Relaxed structures from a DFT study of As on Nb's site in Nb2O5 (C2/c)

They can include metastable forms and reference structures, such as a clean host or a free molecule. Learned potentials proposed many of the starting structures, and made any amorphous part.

A periodic cell (AsNb19O50, charge +4), relaxed in r2SCAN:
70
Lattice="6.3972 -7.3394 0.0298 -7.8231 -2.4465 5.3619 -4.9713 -7.3394 -5.4214" pbc="T T T"
Nb -3.483 -10.953 -4.101
O -5.03 -6.769 -4.109
Nb -0.516 -13.532 -4.031
As -3.413 -6.329 -3.597
O -1.66 -15.027 -3.443
O -1.711 -10.103 -3.37
O 2.261 -12.1 -2.922
O -4.232 -9.489 -2.904
O -7.077 -10.116 -2.551
O -0.646 -12.51 -2.538
O -0.675 -7.562 -2.51
O -3.14 -11.829 -2.126
O 3.142 -9.42 -2.035
O -3.214 -6.999 -2.004
Nb -3.975 -13.417 -1.646
Nb -7.743 -8.604 -1.478
Nb 2.229 -11.04 -1.383
Nb -1.348 -10.937 -1.351
O -6.01 -7.788 -1.4
O 0.441 -10.306 -1.321
Nb -4.278 -8.664 -1.277
Nb -1.303 -6.102 -1.299
O 0.422 -5.265 -1.23
Nb 2.161 -6.059 -1.114
O -5.848 -12.824 -1.028
O -2.586 -14.411 -0.732
O -8.841 -11.812 -0.71
O -2.399 -9.426 -0.697
O 4.02 -6.989 -0.658
O -2.401 -4.563 -0.711
O 1.468 -7.672 -0.253
O -4.979 -10.128 -0.211
O -4.953 -5.215 -0.247
O 1.459 -2.653 -0.212
O -5.263 -13.561 0.148
O -1.6 -12.042 0.127
O -7.809 -9.478 0.123
O -7.794 -14.372 0.151
O -1.386 -7.067 0.218
O -1.361 -2.212 0.16
O -4.2 -12.67 0.639
O -3.888 -2.869 0.594
O -10.433 -9.947 0.712
O -3.905 -7.708 0.693
O 2.548 -5.222 0.713
Nb -8.543 -10.984 1.293
O -0.312 -9.356 1.298
Nb 1.491 -8.716 1.292
O -6.746 -6.905 1.324
Nb -8.503 -6.25 1.269
Nb -4.935 -6.152 1.301
Nb -2.051 -3.766 1.299
O -6.784 -11.713 1.408
Nb -2.096 -8.604 1.392
Nb -5.1 -10.782 1.539
O -0.276 -4.458 1.467
O -9.653 -7.793 1.923
O -3.165 -10.159 1.985
O -3.118 -5.261 1.987
O 0.717 -7.061 2.318
O -5.727 -9.303 2.488
O -5.664 -4.605 2.47
O -8.601 -5.227 2.766
O -2.054 -7.571 2.898
O -4.643 -2.052 3.282
O -4.633 -6.947 3.415
Nb -2.822 -11 4.017
O -1.074 -10.223 3.955
Nb -2.994 -6.11 4.027
Nb -5.689 -3.574 3.966

A periodic cell (AsNb19O50, charge +3, atomic moments summing to 0.9 μB), relaxed in r2SCAN:
70
Lattice="6.3972 -7.3394 0.0298 -7.8231 -2.4465 5.3619 -4.9713 -7.3394 -5.4214" pbc="T T T"
Nb -3.498 -11.016 -4.135
Nb -0.647 -13.487 -4.041
O -5.185 -6.729 -3.86
O -1.69 -15.021 -3.377
O -1.729 -10.109 -3.394
As -3.682 -5.922 -3.443
O 2.048 -11.806 -2.872
O -4.269 -9.484 -2.941
O -0.777 -7.587 -2.575
O -0.745 -12.462 -2.526
O -7.094 -10.092 -2.518
O -3.251 -11.806 -2.089
O 3.188 -9.41 -1.968
O -3.319 -6.907 -2.048
Nb -4.162 -13.29 -1.414
Nb -1.381 -10.945 -1.35
Nb -7.839 -8.566 -1.408
Nb -4.297 -8.634 -1.353
Nb 2.203 -6.089 -1.355
O 0.406 -5.325 -1.357
O -6.014 -12.803 -1.319
O 0.377 -10.192 -1.284
O -6.068 -7.848 -1.301
Nb -1.337 -6.066 -1.348
Nb 2.171 -10.864 -1.171
O -2.566 -14.384 -0.704
O -8.874 -11.838 -0.683
O -2.468 -9.424 -0.736
O 3.998 -6.974 -0.652
O -2.434 -4.54 -0.694
O -4.969 -5.194 -0.251
O -4.999 -10.158 -0.247
O 1.452 -7.589 -0.182
O 1.456 -2.583 -0.176
O -4.865 -15.565 0.034
O -7.791 -14.4 0.141
O -1.527 -11.997 0.153
O -8.014 -9.541 0.161
O -1.419 -7.077 0.165
O -1.379 -2.165 0.211
O -10.743 -9.471 0.341
O -4.033 -12.709 0.643
O -3.937 -7.737 0.643
O 2.501 -5.215 0.692
O -3.918 -2.789 0.672
Nb -8.365 -11.132 1.319
O -0.333 -9.332 1.311
Nb -2.108 -8.591 1.335
O -6.798 -6.922 1.275
Nb -8.57 -6.203 1.283
Nb -4.978 -6.22 1.26
O -0.309 -4.437 1.347
O -6.673 -11.84 1.434
Nb -4.859 -11.049 1.353
Nb 1.418 -8.535 1.376
Nb -2.098 -3.748 1.356
O -3.147 -10.179 1.953
O -9.781 -7.736 2.02
O -3.179 -5.251 1.983
O -5.748 -4.648 2.349
O -5.674 -9.521 2.469
O 0.703 -7.082 2.559
O -8.578 -5.226 2.811
O -2.142 -7.621 2.869
O -4.654 -6.965 3.338
O -4.644 -2.123 3.293
O -1.063 -10.269 3.924
Nb -5.684 -3.675 3.851
Nb -2.867 -6.078 4.026
Nb -2.825 -10.994 4.061

A periodic cell (AsNb19O50, charge +3, atomic moments summing to 0.9 μB), relaxed in r2SCAN:
70
Lattice="6.3972 -7.3394 0.0298 -7.8231 -2.4465 5.3619 -4.9713 -7.3394 -5.4214" pbc="T T T"
O -5.339 -6.86 -4.192
Nb -0.958 -13.378 -4.077
Nb -3.608 -10.909 -4.091
As -3.098 -6.19 -3.597
O -1.721 -15.026 -3.412
O -1.732 -10.099 -3.388
O 2.322 -12.127 -2.929
O -4.272 -9.419 -2.928
O -0.717 -12.496 -2.509
O -7.107 -10.05 -2.533
O -0.665 -7.599 -2.464
O -3.225 -11.785 -2.1
O 3.176 -9.472 -2.048
O -3.184 -6.96 -2.041
Nb -4.144 -13.275 -1.452
Nb 2.229 -11.04 -1.367
Nb -1.351 -10.849 -1.406
O 0.448 -10.263 -1.395
Nb -7.831 -8.532 -1.396
O -6.042 -7.765 -1.4
Nb 2.207 -6.107 -1.425
O -6.002 -12.818 -1.29
Nb -4.317 -8.583 -1.294
O 0.443 -5.276 -1.303
Nb -1.25 -6.073 -1.22
O -2.613 -14.395 -0.67
O -8.873 -11.811 -0.701
O -2.413 -9.383 -0.725
O 3.933 -6.97 -0.715
O -2.397 -4.553 -0.704
O -4.954 -10.131 -0.268
O 1.428 -7.59 -0.197
O -4.947 -5.186 -0.244
O 1.409 -2.628 -0.209
O -1.474 -11.94 0.108
O -7.886 -14.366 0.158
O -7.789 -9.49 0.151
O -1.41 -2.142 0.173
O -1.357 -7.049 0.288
O -5.917 -15.857 0.486
O -4.014 -12.705 0.637
O -3.917 -7.696 0.64
O -3.933 -2.812 0.593
O 2.385 -5.202 0.708
O -10.345 -9.961 0.779
Nb -8.466 -6.071 1.229
O -6.749 -11.791 1.326
Nb -4.955 -11.11 1.32
Nb -8.498 -11.002 1.33
O -0.345 -9.35 1.311
Nb 1.418 -8.599 1.318
O -6.733 -6.874 1.275
Nb -4.936 -6.147 1.31
Nb -2.16 -3.678 1.338
Nb -2.131 -8.613 1.386
O -0.362 -4.401 1.366
O -3.185 -10.172 1.954
O -9.46 -7.743 1.991
O -3.162 -5.23 2.002
O -5.703 -9.519 2.405
O -5.697 -4.587 2.443
O 0.722 -7.091 2.555
O -8.532 -5.169 2.804
O -2.155 -7.63 2.91
O -4.65 -6.964 3.344
O -4.641 -2.068 3.338
Nb -2.839 -10.969 4.016
O -1.076 -10.229 3.982
Nb -2.864 -6.043 4.048
Nb -5.67 -3.6 3.956

A periodic cell (AsNb19O50, charge +4), relaxed in HSE06:
70
Lattice="6.3972 -7.3394 0.0298 -7.8231 -2.4465 5.3619 -4.9713 -7.3394 -5.4214" pbc="T T T"
Nb -3.379 -11.012 -4.065
Nb -0.605 -13.548 -3.964
O -5.137 -6.756 -3.776
As -3.399 -6.423 -3.803
O -1.695 -14.965 -3.304
O -1.705 -10.103 -3.334
O -4.211 -9.536 -2.826
O -0.692 -12.452 -2.565
O -7.099 -10.038 -2.57
O -0.748 -7.528 -2.579
O -3.285 -6.944 -2.093
O -3.204 -11.893 -2
O 3.131 -9.522 -1.976
Nb -7.863 -8.551 -1.366
Nb -4.184 -13.254 -1.25
O -6.047 -12.727 -1.34
Nb -1.37 -10.961 -1.319
O 0.442 -10.372 -1.324
Nb -4.306 -8.604 -1.33
O -6.073 -7.921 -1.323
Nb -1.394 -6.031 -1.341
Nb 2.214 -6.043 -1.261
O 0.393 -5.42 -1.308
Nb 2.222 -10.77 -0.852
O -8.825 -11.924 -0.694
O -2.443 -9.469 -0.698
O -2.584 -14.385 -0.633
O 4.017 -7.026 -0.609
O -2.464 -4.516 -0.627
O -6.32 -15.259 -0.476
O -4.938 -5.185 -0.165
O -4.957 -10.072 -0.115
O 1.502 -2.72 -0.126
O -7.479 -14.555 0.031
O 1.479 -7.493 0.009
O -1.49 -11.995 0.144
O -7.888 -9.541 0.119
O -1.497 -7.071 0.071
O -1.447 -2.19 0.154
O -5.211 -14.898 0.268
O -3.986 -7.682 0.646
O -3.982 -12.564 0.688
O -10.429 -10.102 0.682
O 2.676 -5.163 0.707
O -3.993 -2.698 0.762
Nb -8.501 -11.016 1.347
O -0.371 -9.207 1.343
Nb -2.189 -8.619 1.301
O -6.813 -6.822 1.289
Nb -8.603 -6.154 1.286
Nb -5.028 -6.204 1.309
O -6.753 -11.687 1.398
Nb -4.982 -11.001 1.42
O -0.225 -4.373 1.418
Nb -1.928 -3.659 1.365
Nb 1.315 -8.384 1.539
O -9.877 -7.698 2.014
O -3.107 -5.181 2.023
O -3.163 -10.15 2.05
O -5.635 -4.649 2.528
O -5.622 -9.526 2.637
O -2.204 -7.535 2.697
O 0.662 -7.04 2.719
O -8.62 -5.241 2.794
O -4.633 -6.981 3.365
O -4.67 -2.113 3.381
Nb -2.85 -5.913 3.802
Nb -2.856 -10.968 4.022
O -1.072 -10.408 4.014
Nb -5.668 -3.661 3.996

A periodic cell (AsNb19O50, charge +3, net moment 1 μB), relaxed in HSE06:
70
Lattice="6.3972 -7.3394 0.0298 -7.8231 -2.4465 5.3619 -4.9713 -7.3394 -5.4214" pbc="T T T"
Nb -3.484 -10.979 -4.141
Nb -0.697 -13.443 -4.042
O -5.252 -6.601 -3.821
O -1.705 -14.958 -3.353
O -1.732 -10.06 -3.414
As -3.735 -5.875 -3.303
O -4.251 -9.475 -2.884
O 2.052 -11.728 -2.822
O -0.789 -12.406 -2.585
O -7.147 -10.044 -2.598
O -0.789 -7.535 -2.629
O -3.259 -11.802 -2.102
O 3.171 -9.41 -1.968
O -3.328 -6.921 -2.023
Nb -4.149 -13.243 -1.403
Nb -1.398 -10.931 -1.361
Nb -7.873 -8.555 -1.424
O -6.001 -12.869 -1.33
O 0.377 -10.266 -1.259
Nb -4.323 -8.671 -1.32
O -6.09 -7.938 -1.31
Nb 2.235 -6.074 -1.34
Nb -1.335 -6.023 -1.347
O 0.417 -5.397 -1.339
Nb 2.177 -10.803 -1.096
O -2.614 -14.397 -0.677
O -8.852 -11.877 -0.738
O -2.478 -9.439 -0.742
O -2.439 -4.524 -0.68
O 4.001 -6.978 -0.645
O -4.965 -10.151 -0.18
O -4.925 -5.178 -0.212
O 1.48 -2.661 -0.202
O 1.484 -7.55 -0.102
O -7.837 -14.408 0.066
O -1.56 -11.988 0.072
O -7.986 -9.544 0.086
O -1.461 -7.07 0.087
O -1.422 -2.166 0.123
O -10.998 -8.862 0.332
O -10.524 -10.066 0.462
O -4.044 -12.668 0.63
O -3.956 -7.708 0.629
O 2.486 -5.173 0.688
O -3.946 -2.744 0.668
O -6.809 -6.807 1.249
Nb -8.418 -11.064 1.313
O -0.349 -9.208 1.314
Nb -2.145 -8.574 1.306
Nb -8.59 -6.179 1.272
Nb -4.969 -6.196 1.252
Nb -2.099 -3.725 1.343
O -6.708 -11.701 1.414
Nb -4.88 -11.048 1.389
Nb 1.395 -8.474 1.414
O -0.31 -4.323 1.351
O -3.167 -10.137 1.954
O -3.149 -5.219 1.968
O -9.776 -7.656 2.089
O -5.693 -4.659 2.358
O -5.63 -9.519 2.542
O 0.732 -7.059 2.62
O -8.605 -5.17 2.727
O -2.172 -7.601 2.786
O -4.65 -6.986 3.319
O -4.672 -2.14 3.296
Nb -5.658 -3.71 3.836
O -1.042 -10.367 3.943
Nb -2.827 -10.969 4.041
Nb -2.863 -6.079 4.004

A periodic cell (AsNb19O50, charge +2), relaxed in HSE06:
70
Lattice="6.3972 -7.3394 0.0298 -7.8231 -2.4465 5.3619 -4.9713 -7.3394 -5.4214" pbc="T T T"
Nb -3.491 -11.014 -4.094
Nb -0.673 -13.492 -4.039
O -5.281 -6.682 -3.851
As -3.657 -5.978 -3.599
O -1.702 -15.004 -3.376
O -1.72 -10.09 -3.388
O 2.114 -11.881 -2.818
O -4.249 -9.512 -2.84
O -0.795 -7.571 -2.667
O -0.794 -12.447 -2.582
O -7.132 -10.069 -2.609
O -3.278 -11.877 -2.069
O -3.323 -6.928 -2.129
O 3.178 -9.448 -1.965
Nb -4.146 -13.373 -1.383
Nb -1.408 -10.969 -1.361
Nb -7.855 -8.582 -1.405
Nb -1.369 -6.062 -1.406
O 0.389 -5.429 -1.37
O -6 -12.923 -1.297
O 0.375 -10.322 -1.29
Nb -4.276 -8.589 -1.347
O -6.069 -7.954 -1.318
Nb 2.208 -6.087 -1.332
Nb 2.178 -10.911 -1.218
O -2.493 -14.385 -0.693
O -8.838 -11.864 -0.667
O -2.477 -9.456 -0.732
O -2.439 -4.563 -0.702
O 3.981 -6.994 -0.639
O -4.953 -10.116 -0.167
O 1.476 -7.576 -0.11
O -4.932 -5.163 -0.149
O 1.493 -2.556 -0.073
O -4.912 -15.455 0.034
O -1.483 -7.1 0.046
O -7.859 -14.422 0.083
O -1.53 -11.993 0.099
O -7.928 -9.58 0.095
O -1.415 -2.176 0.13
O -10.747 -9.476 0.398
O -3.998 -12.656 0.649
O -3.958 -7.683 0.642
O -3.929 -2.777 0.643
O 2.451 -5.182 0.683
Nb -8.364 -11.131 1.3
O -0.34 -9.212 1.314
Nb -2.128 -8.574 1.303
O -6.776 -6.797 1.299
Nb -8.573 -6.193 1.29
Nb -4.956 -6.177 1.317
O -0.321 -4.329 1.328
Nb -2.119 -3.73 1.329
O -6.671 -11.758 1.433
Nb -4.843 -11.039 1.351
Nb 1.45 -8.56 1.371
O -3.159 -10.139 1.954
O -9.724 -7.69 2.022
O -3.15 -5.227 2.005
O -5.671 -4.643 2.513
O -5.624 -9.536 2.556
O 0.757 -7.102 2.607
O -2.175 -7.598 2.781
O -8.602 -5.194 2.752
O -4.65 -2.137 3.316
O -4.648 -6.998 3.353
O -1.093 -10.35 3.91
Nb -5.704 -3.631 3.949
Nb -2.862 -10.989 4.043
Nb -2.862 -6.087 4.029

A periodic cell (AsNb19O50, charge +1, net moment 1 μB), relaxed in HSE06:
70
Lattice="6.3972 -7.3394 0.0298 -7.8231 -2.4465 5.3619 -4.9713 -7.3394 -5.4214" pbc="T T T"
Nb -0.597 -13.52 -4.058
Nb -3.508 -11.056 -4.089
O -5.174 -6.73 -4.005
As -3.465 -6.172 -3.792
O -1.69 -15.005 -3.41
O -1.751 -10.097 -3.388
O 2.234 -12.025 -2.865
O -4.251 -9.535 -2.827
O -0.741 -12.488 -2.609
O -7.152 -10.057 -2.622
O -0.749 -7.579 -2.569
O -3.25 -11.899 -2.054
O -3.278 -6.953 -2.13
O 3.148 -9.473 -2.006
Nb -4.196 -13.391 -1.367
Nb -1.425 -10.972 -1.387
O 0.38 -10.383 -1.374
Nb -7.843 -8.554 -1.423
Nb -4.261 -8.559 -1.367
O -6.053 -7.908 -1.38
Nb -1.375 -6.058 -1.37
O -6.028 -12.861 -1.318
Nb 2.18 -11.003 -1.349
Nb 2.199 -6.078 -1.308
O 0.388 -5.416 -1.338
O -2.521 -14.384 -0.683
O -8.86 -11.869 -0.696
O -2.457 -9.454 -0.725
O 3.981 -6.997 -0.652
O -2.44 -4.56 -0.713
O -4.96 -10.061 -0.157
O -4.932 -5.164 -0.153
O 1.468 -7.582 -0.106
O 1.461 -2.666 -0.104
O -4.979 -15.078 -0.023
O -7.851 -14.42 0.079
O -1.5 -11.993 0.081
O -7.876 -9.518 0.075
O -1.489 -7.081 0.079
O -1.453 -2.18 0.104
O -3.953 -2.786 0.619
O -3.982 -12.582 0.666
O -10.453 -9.962 0.709
O -3.964 -7.667 0.653
O 2.468 -5.211 0.694
O -6.786 -11.643 1.341
Nb -8.565 -11.01 1.305
Nb -4.963 -11.035 1.335
O -0.349 -9.206 1.32
Nb -2.154 -8.594 1.327
O -6.774 -6.768 1.303
Nb -8.573 -6.168 1.275
Nb -4.956 -6.149 1.331
O -0.357 -4.335 1.335
Nb -2.147 -3.71 1.313
Nb 1.457 -8.594 1.356
O -3.174 -10.127 1.975
O -9.624 -7.734 1.961
O -3.165 -5.22 1.999
O -5.631 -9.524 2.576
O 0.753 -7.093 2.612
O -5.664 -4.622 2.572
O -2.181 -7.59 2.79
O -8.598 -5.191 2.758
O -4.663 -2.113 3.343
O -4.651 -6.993 3.364
Nb -2.875 -10.988 4.011
O -1.098 -10.342 3.989
Nb -2.883 -6.064 4.034
Nb -5.7 -3.609 4.028

A periodic cell (AsNb19O50), relaxed in HSE06:
70
Lattice="6.3972 -7.3394 0.0298 -7.8231 -2.4465 5.3619 -4.9713 -7.3394 -5.4214" pbc="T T T"
Nb -0.58 -13.522 -4.073
O -5.146 -6.706 -4.059
Nb -3.519 -11.101 -4.04
As -3.44 -6.094 -3.934
O -1.679 -15.015 -3.42
O -1.754 -10.111 -3.378
O 2.237 -12.009 -2.86
O -4.246 -9.552 -2.813
O -0.721 -12.511 -2.617
O -7.139 -10.058 -2.632
O -0.75 -7.583 -2.574
O -3.27 -6.935 -2.183
O -3.241 -11.958 -2.004
O 3.137 -9.461 -2.005
O -6.058 -12.801 -1.359
Nb -1.501 -11.024 -1.391
Nb 2.14 -10.995 -1.364
O 0.341 -10.417 -1.395
Nb -7.834 -8.542 -1.41
Nb -4.233 -8.517 -1.392
O -6.031 -7.905 -1.397
Nb -1.415 -6.055 -1.386
Nb 2.182 -6.072 -1.305
O 0.37 -5.43 -1.349
Nb -4.294 -13.557 -1.248
O -2.412 -14.355 -0.682
O -8.864 -11.874 -0.694
O -2.456 -9.451 -0.721
O 3.98 -7 -0.658
O -2.451 -4.559 -0.72
O -4.949 -10.027 -0.146
O 1.463 -7.588 -0.104
O -4.941 -5.158 -0.146
O 1.467 -2.693 -0.057
O -4.923 -14.964 -0.036
O -7.853 -14.415 0.069
O -1.474 -11.974 0.128
O -7.86 -9.518 0.076
O -1.501 -7.078 0.062
O -1.461 -2.179 0.105
O -3.961 -7.654 0.647
O -3.962 -2.785 0.626
O -3.958 -12.551 0.686
O -10.423 -10.001 0.7
O 2.47 -5.234 0.697
O -6.791 -11.634 1.324
Nb -8.598 -11.014 1.306
Nb -4.981 -11.024 1.322
O -0.352 -9.198 1.326
Nb -2.158 -8.6 1.321
O -6.76 -6.775 1.324
Nb -8.551 -6.15 1.276
Nb -4.954 -6.139 1.339
O -0.369 -4.348 1.324
Nb -2.158 -3.705 1.309
Nb 1.462 -8.584 1.369
O -9.609 -7.718 1.934
O -3.163 -10.117 1.986
O -3.178 -5.216 2
O -5.632 -9.521 2.581
O 0.753 -7.126 2.634
O -5.667 -4.631 2.598
O -2.182 -7.581 2.779
O -8.592 -5.193 2.777
O -4.661 -7 3.364
O -4.653 -2.129 3.36
Nb -2.887 -10.994 4.005
O -1.099 -10.353 4.008
Nb -2.881 -6.055 4.027
Nb -5.699 -3.616 4.06

A periodic cell (AsNb19O50, charge -1, net moment 1 μB), relaxed in HSE06:
70
Lattice="6.3972 -7.3394 0.0298 -7.8231 -2.4465 5.3619 -4.9713 -7.3394 -5.4214" pbc="T T T"
O -5.251 -6.753 -4.156
Nb -0.65 -13.498 -4.091
Nb -3.524 -11.058 -4.055
As -3.545 -6.073 -4.084
O -1.704 -15.007 -3.414
O -1.743 -10.112 -3.407
O 2.164 -11.955 -2.885
O -4.217 -9.539 -2.83
O -0.719 -12.501 -2.614
O -7.134 -10.042 -2.635
O -0.777 -7.585 -2.601
O -3.233 -11.935 -2.016
O 3.149 -9.461 -2.002
O -3.239 -7.025 -1.917
O -6.04 -12.777 -1.382
Nb -1.481 -11.011 -1.384
Nb 2.136 -11.004 -1.368
O 0.351 -10.38 -1.379
Nb -7.827 -8.518 -1.413
Nb -4.231 -8.531 -1.355
O -6.038 -7.886 -1.393
Nb -1.465 -6.088 -1.364
Nb -4.267 -13.503 -1.296
Nb 2.152 -6.065 -1.321
O 0.357 -5.459 -1.341
O -2.424 -14.345 -0.685
O -8.84 -11.891 -0.743
O -2.436 -9.466 -0.687
O 3.962 -6.999 -0.673
O -2.448 -4.555 -0.708
O -4.979 -14.97 -0.16
O -4.927 -5.162 -0.154
O -4.947 -10.045 -0.125
O 1.467 -7.599 -0.116
O 1.457 -2.718 -0.108
O -7.86 -14.397 0.07
O -1.44 -11.964 0.111
O -7.84 -9.509 0.062
O -1.446 -7.068 0.128
O -1.461 -2.177 0.102
O -10.359 -10.114 0.574
O -3.956 -2.777 0.645
O -3.955 -12.563 0.679
O -3.956 -7.674 0.693
O 2.453 -5.23 0.689
O -6.788 -11.642 1.301
Nb -8.622 -11.007 1.273
Nb -4.994 -11.045 1.344
O -0.346 -9.215 1.345
Nb -2.156 -8.601 1.331
O -6.744 -6.775 1.318
Nb -8.562 -6.153 1.307
Nb -4.959 -6.14 1.344
O -0.364 -4.332 1.333
Nb -2.159 -3.701 1.312
Nb 1.46 -8.591 1.362
O -3.163 -10.112 2.001
O -9.501 -7.645 1.993
O -3.148 -5.221 1.994
O -5.655 -9.531 2.572
O 0.763 -7.084 2.597
O -5.638 -4.637 2.572
O -2.163 -7.592 2.801
O -8.56 -5.134 2.775
O -4.655 -2.111 3.341
O -4.662 -7.005 3.359
Nb -2.881 -10.978 4.009
O -1.082 -10.336 4.011
Nb -2.868 -6.06 4.014
Nb -5.686 -3.6 4.045

A periodic cell (AsNb19O50, charge -2), relaxed in HSE06:
70
Lattice="6.3972 -7.3394 0.0298 -7.8231 -2.4465 5.3619 -4.9713 -7.3394 -5.4214" pbc="T T T"
O 0.994 -14.066 -4.162
Nb -0.766 -13.478 -4.073
As -3.727 -5.976 -4.068
Nb -3.538 -11.039 -4.038
O -1.738 -15.021 -3.387
O -1.728 -10.152 -3.406
O 2.085 -11.887 -2.885
O -4.194 -9.518 -2.833
O -0.74 -12.507 -2.568
O -7.137 -10.04 -2.625
O -0.792 -7.61 -2.592
O -3.235 -11.92 -1.993
O 3.161 -9.467 -1.978
O -3.23 -7.053 -1.761
O -6.031 -12.733 -1.405
Nb -1.473 -11.013 -1.368
Nb -7.824 -8.523 -1.39
O -6.037 -7.883 -1.382
Nb -4.281 -13.493 -1.291
Nb 2.133 -10.988 -1.329
O 0.358 -10.349 -1.345
Nb -4.235 -8.545 -1.314
Nb -1.47 -6.118 -1.346
Nb 2.151 -6.079 -1.326
O 0.369 -5.491 -1.295
O -8.78 -11.94 -0.808
O -2.44 -14.36 -0.654
O -2.431 -9.471 -0.667
O 3.937 -7.008 -0.675
O -2.445 -4.56 -0.693
O -5.08 -14.875 -0.183
O -4.916 -5.169 -0.157
O -4.936 -10.06 -0.111
O 1.466 -7.624 -0.105
O 1.449 -2.774 -0.132
O -7.893 -14.386 0.095
O -1.403 -11.947 0.123
O -7.798 -9.516 0.076
O -1.459 -2.176 0.117
O -1.411 -7.074 0.177
O -10.199 -10.34 0.462
O -3.933 -12.571 0.701
O -3.95 -7.702 0.737
O 2.418 -5.242 0.7
O -3.956 -2.786 0.67
O -6.748 -11.689 1.28
Nb -8.62 -11.04 1.271
Nb -2.157 -8.608 1.338
O -6.726 -6.788 1.315
Nb -8.552 -6.145 1.342
Nb -2.162 -3.71 1.325
Nb -4.994 -11.067 1.365
O -0.346 -9.251 1.367
Nb 1.44 -8.6 1.382
Nb -4.965 -6.139 1.361
O -0.365 -4.33 1.352
O -3.158 -10.112 2.026
O -3.116 -5.245 1.979
O -9.362 -7.576 2.123
O -5.675 -9.555 2.57
O 0.757 -7.088 2.602
O -5.595 -4.672 2.563
O -2.137 -7.626 2.826
O -8.525 -5.075 2.79
O -4.653 -7.032 3.358
O -4.65 -2.116 3.354
Nb -2.85 -10.967 4.029
Nb -2.831 -6.094 4.013
O -1.049 -10.333 4.057
Nb -5.651 -3.617 4.068

A periodic cell (AsNb19O50, charge +4), relaxed in DD-RSH-CAM:
70
Lattice="6.3972 -7.3394 0.0298 -7.8231 -2.4465 5.3619 -4.9713 -7.3394 -5.4214" pbc="T T T"
Nb -3.354 -11.002 -4.052
Nb -0.6 -13.538 -3.966
O -5.138 -6.732 -3.771
As -3.409 -6.418 -3.807
O -1.686 -14.949 -3.295
O -1.697 -10.091 -3.328
O -4.192 -9.544 -2.8
O -0.698 -12.441 -2.587
O -7.111 -10.024 -2.597
O -0.764 -7.518 -2.601
O -3.29 -6.955 -2.113
O -3.203 -11.9 -2.002
O 3.126 -9.528 -1.973
Nb -7.872 -8.557 -1.384
Nb -1.409 -6.037 -1.357
O -6.043 -12.76 -1.343
Nb -1.37 -10.966 -1.321
O 0.445 -10.41 -1.31
Nb -4.301 -8.605 -1.323
O -6.076 -7.963 -1.322
Nb 2.212 -6.05 -1.252
O 0.385 -5.458 -1.312
Nb -4.182 -13.255 -1.25
Nb 2.228 -10.765 -0.84
O -8.816 -11.937 -0.692
O -2.436 -9.482 -0.693
O -2.591 -14.389 -0.631
O 4.024 -7.042 -0.602
O -2.471 -4.521 -0.619
O -6.313 -15.271 -0.465
O -4.936 -10.065 -0.091
O -4.92 -5.168 -0.113
O 1.528 -2.708 -0.099
O -7.455 -14.587 0.005
O 1.494 -7.481 0.028
O -1.525 -7.075 0.043
O -1.502 -12.006 0.127
O -7.918 -9.548 0.092
O -1.459 -2.208 0.131
O -5.22 -14.916 0.266
O -3.991 -7.676 0.643
O -3.989 -12.561 0.675
O -10.44 -10.087 0.683
O 2.684 -5.153 0.699
O -4 -2.679 0.749
Nb -8.503 -11.002 1.336
O -0.38 -9.162 1.34
Nb -2.202 -8.605 1.296
O -6.819 -6.793 1.289
Nb -5.034 -6.208 1.329
Nb -8.614 -6.145 1.269
O -6.752 -11.637 1.401
Nb -4.97 -10.992 1.43
O -0.214 -4.331 1.423
Nb -1.917 -3.652 1.357
Nb 1.31 -8.374 1.548
O -9.904 -7.703 2.014
O -3.084 -5.173 2.046
O -3.16 -10.142 2.057
O -5.617 -4.663 2.558
O -5.603 -9.531 2.658
O -2.217 -7.535 2.688
O 0.681 -7.039 2.724
O -8.648 -5.238 2.767
O -4.634 -6.991 3.368
O -4.674 -2.121 3.367
Nb -2.846 -5.92 3.799
Nb -2.86 -10.973 4.018
Nb -5.663 -3.666 4.007
O -7.467 -3.11 3.982

A periodic cell (AsNb19O50, charge +3, net moment 1 μB), relaxed in DD-RSH-CAM:
70
Lattice="6.3972 -7.3394 0.0298 -7.8231 -2.4465 5.3619 -4.9713 -7.3394 -5.4214" pbc="T T T"
Nb -3.474 -10.973 -4.125
Nb -0.705 -13.431 -4.042
O -5.261 -6.56 -3.806
O -1.724 -10.05 -3.41
O -1.706 -14.944 -3.346
As -3.738 -5.875 -3.296
O -4.232 -9.486 -2.856
O 2.062 -11.744 -2.802
O -0.802 -7.529 -2.66
O -0.801 -12.393 -2.6
O -7.168 -10.035 -2.627
O -3.257 -11.807 -2.102
O 3.178 -9.418 -1.974
O -3.339 -6.925 -2.038
Nb -4.139 -13.243 -1.403
Nb -1.394 -10.933 -1.366
Nb -7.882 -8.569 -1.439
Nb -1.335 -6.025 -1.366
O -5.995 -12.915 -1.32
O 0.38 -10.294 -1.25
Nb -4.323 -8.68 -1.306
O -6.097 -7.987 -1.312
Nb 2.241 -6.081 -1.332
O 0.415 -5.436 -1.345
Nb 2.185 -10.804 -1.092
O -2.619 -14.405 -0.673
O -8.845 -11.89 -0.739
O -2.476 -9.453 -0.732
O -2.434 -4.53 -0.672
O 4.003 -6.99 -0.64
O -4.951 -10.139 -0.156
O -4.908 -5.169 -0.185
O 1.502 -2.646 -0.171
O 1.501 -7.546 -0.084
O -7.854 -14.416 0.044
O -1.486 -7.081 0.049
O -1.565 -11.994 0.053
O -8.009 -9.557 0.06
O -1.434 -2.176 0.1
O -11.008 -8.878 0.362
O -10.546 -10.065 0.474
O -4.032 -12.648 0.624
O -3.963 -7.697 0.616
O 2.479 -5.163 0.686
O -3.946 -2.734 0.658
O -6.812 -6.771 1.244
Nb -8.407 -11.064 1.305
O -0.355 -9.162 1.313
Nb -2.151 -8.559 1.288
Nb -8.593 -6.171 1.261
Nb -4.971 -6.187 1.26
Nb -2.098 -3.728 1.335
O -6.696 -11.668 1.421
Nb -4.863 -11.038 1.398
Nb 1.394 -8.463 1.42
O -0.305 -4.284 1.353
O -3.163 -10.123 1.957
O -3.142 -5.212 1.974
O -9.785 -7.651 2.098
O -5.674 -4.67 2.387
O -5.61 -9.526 2.566
O 0.751 -7.055 2.626
O -8.623 -5.164 2.701
O -2.189 -7.589 2.759
O -4.652 -6.998 3.315
O -4.681 -2.144 3.294
Nb -5.652 -3.717 3.849
O -1.04 -10.41 3.943
Nb -2.831 -10.972 4.035
Nb -2.865 -6.088 3.994
